Relaxed structures: Mg3Y3AuCu2

One point defect at a time was put into Mg3Y3AuCu2: Cu vacancy; Au-on-Cu antisite. The perfect cell has 27 atoms. Its lattice was held, and the atoms relaxed.

Mg3Y3AuCu2 (P31m), relaxed in r2SCAN:
{"group": "P31m", "cell": {"a": 7.471, "c": 4.064}, "sites": [["Au", "1a", 0, 0, 0.9997], ["Cu", "2b", "1/3", "2/3", 0.4997], ["Mg", "3c", 0, 0.7523, 0.5], ["Y", "3c", 0, 0.4147, 0.0004]]}

Mg3Y3AuCu2 (P31m), relaxed in PBEsol:
{"group": "P31m", "cell": {"a": 7.398, "c": 4.025}, "sites": [["Au", "1a", 0, 0, 0.0002], ["Cu", "2b", "1/3", "2/3", 0.5003], ["Mg", "3c", 0, 0.2499, 0.5], ["Y", "3c", 0, 0.5853, 0.9997]]}

Mg3Y3AuCu2 (P31m), relaxed in r2SCAN+D3(BJ):
{"group": "P31m", "cell": {"a": 7.42, "c": 4.034}, "sites": [["Au", "1a", 0, 0, 0.0004], ["Cu", "2b", "1/3", "2/3", 0.5004], ["Mg", "3c", 0, 0.248, 0.5], ["Y", "3c", 0, 0.5847, 0.9996]]}

A neutral Cu vacancy in Mg3Y3AuCu2 (P31m), 27-atom cell, relaxed in r2SCAN:
{"group": "R3", "cell": {"a": 12.94, "c": 12.191}, "sites": [["Au", "9b", 0.0002, 0.3358, 0.0001], ["Cu", "3a", 0, 0, 0.1636], ["Cu", "3a", 0, 0, 0.8363], ["Cu", "9b", 0.0004, 0.6713, 0.5001], ["Mg", "9b", 0.1637, 0.4124, 0.5021], ["Mg", "9b", 0.165, 0.4157, 0.1655], ["Mg", "9b", 0.1656, 0.4163, 0.8324], ["Y", "9b", 0.0565, 0.8576, 0.3263], ["Y", "9b", 0.0567, 0.8586, 0.6738], ["Y", "9b", 0.0583, 0.8611, 0.9997]]}

A neutral Cu vacancy in Mg3Y3AuCu2 (P31m), 27-atom cell, relaxed in PBEsol:
{"group": "R3", "cell": {"a": 12.814, "c": 12.076}, "sites": [["Au", "9b", 0.0002, 0.3367, 0.0001], ["Cu", "3a", 0, 0, 0.163], ["Cu", "3a", 0, 0, 0.8372], ["Cu", "9b", 0.0006, 0.6715, 0.4999], ["Mg", "9b", 0.1651, 0.4131, 0.503], ["Mg", "9b", 0.1663, 0.4168, 0.8319], ["Mg", "9b", 0.1682, 0.4199, 0.1652], ["Y", "9b", 0.0567, 0.8586, 0.6749], ["Y", "9b", 0.0567, 0.857, 0.3246], ["Y", "9b", 0.0588, 0.8609, 0.0004]]}

A neutral Cu vacancy in Mg3Y3AuCu2 (P31m), 27-atom cell, relaxed in r2SCAN+D3(BJ):
{"group": "R3", "cell": {"a": 12.851, "c": 12.103}, "sites": [["Au", "9b", 0.0003, 0.3361, 0.0001], ["Cu", "3a", 0, 0, 0.1632], ["Cu", "3a", 0, 0, 0.8368], ["Cu", "9b", 0.0005, 0.6713, 0.5001], ["Mg", "9b", 0.164, 0.4126, 0.5023], ["Mg", "9b", 0.1655, 0.4164, 0.1656], ["Mg", "9b", 0.1658, 0.4161, 0.8321], ["Y", "9b", 0.0559, 0.858, 0.3265], ["Y", "9b", 0.0562, 0.859, 0.6733], ["Y", "9b", 0.0581, 0.8607, 0.9999]]}

A neutral Au-on-Cu antisite in Mg3Y3AuCu2 (P31m), 27-atom cell, relaxed in r2SCAN:
{"group": "R3", "cell": {"a": 12.94, "c": 12.191}, "sites": [["Au", "3a", 0, 0, 0.5004], ["Au", "9b", 0, 0.3333, 0.6668], ["Cu", "3a", 0, 0, 0.1662], ["Cu", "3a", 0, 0, 0.8337], ["Cu", "9b", 0.0007, 0.6672, 0.8334], ["Mg", "9b", 0.1644, 0.4142, 0.1666], ["Mg", "9b", 0.1651, 0.4166, 0.8334], ["Mg", "9b", 0.1652, 0.4164, 0.5], ["Y", "9b", 0.0566, 0.8618, 0.9994], ["Y", "9b", 0.057, 0.8604, 0.3326], ["Y", "9b", 0.0577, 0.8606, 0.6677]]}

A neutral Au-on-Cu antisite in Mg3Y3AuCu2 (P31m), 27-atom cell, relaxed in PBEsol:
{"group": "R3", "cell": {"a": 12.814, "c": 12.076}, "sites": [["Au", "3a", 0, 0, 0.5004], ["Au", "9b", 0.0003, 0.3336, 0.6667], ["Cu", "3a", 0, 0, 0.1664], ["Cu", "3a", 0, 0, 0.8335], ["Cu", "9b", 0.0007, 0.6672, 0.8334], ["Mg", "9b", 0.1657, 0.4146, 0.1666], ["Mg", "9b", 0.1666, 0.417, 0.4999], ["Mg", "9b", 0.1666, 0.4174, 0.8335], ["Y", "9b", 0.0565, 0.862, 0.9993], ["Y", "9b", 0.0571, 0.8603, 0.3326], ["Y", "9b", 0.0578, 0.8605, 0.6678]]}

A neutral Au-on-Cu antisite in Mg3Y3AuCu2 (P31m), 27-atom cell, relaxed in r2SCAN+D3(BJ):
{"group": "R3", "cell": {"a": 12.851, "c": 12.103}, "sites": [["Au", "3a", 0, 0, 0.5004], ["Au", "9b", 0, 0.3334, 0.6668], ["Cu", "3a", 0, 0, 0.1663], ["Cu", "3a", 0, 0, 0.8336], ["Cu", "9b", 0.0006, 0.6671, 0.8335], ["Mg", "9b", 0.1646, 0.4143, 0.1666], ["Mg", "9b", 0.1653, 0.4168, 0.8334], ["Mg", "9b", 0.1653, 0.4164, 0.5], ["Y", "9b", 0.0562, 0.8617, 0.9993], ["Y", "9b", 0.0566, 0.86, 0.3323], ["Y", "9b", 0.0573, 0.8603, 0.668]]}
